Relaxed structures: TiSn2SSe5

Sheets with different numbers of (001) layers were taken from layered TiSn2SSe5, stacked as in the bulk. Indices refer to the conventional cell of the ordered crystal (Cm). Each sheet stands free in vacuum, and its atoms and in-plane lattice relaxed.

A sheet of TiSn2SSe5 (Cm), 1 layer, relaxed in PBE+D3(BJ) (VASP):
9
Lattice="9.9906 0.0141 0 -0.671 3.5856 0 0 0 16.1612" pbc="T T F"
Se 2.033 0.38 6.476
Se 8.662 1.621 6.494
S 5.012 2.794 6.573
Sn 6.444 1.206 8.006
Ti 0.007 0.001 8.052
Sn 2.882 2.395 8.072
Se 0.622 1.972 9.591
Se 7.311 3.224 9.608
Se 4.306 0.806 9.696

A sheet of TiSn2SSe5 (Cm), 2 layers, relaxed in PBE+D3(BJ) (VASP):
18
Lattice="9.9736 0.003 0 -0.6739 3.6009 0 0 0 21.9787" pbc="T T F"
Se 1.983 0.371 6.422
S 5.018 2.803 6.436
Se 8.696 1.628 6.458
Sn 6.457 1.208 7.867
Sn 2.903 2.407 7.925
Ti 9.287 3.601 8.108
Se 0.651 1.985 9.549
Se 7.231 3.217 9.538
Se 4.31 0.807 9.553
Se 2.03 0.38 12.37
Se 8.568 1.603 12.364
S 4.948 2.79 12.521
Ti 9.262 3.597 13.834
Sn 6.364 1.191 13.962
Sn 2.801 2.388 14.02
Se 0.529 1.963 15.444
Se 7.283 3.226 15.488
Se 4.235 0.793 15.635
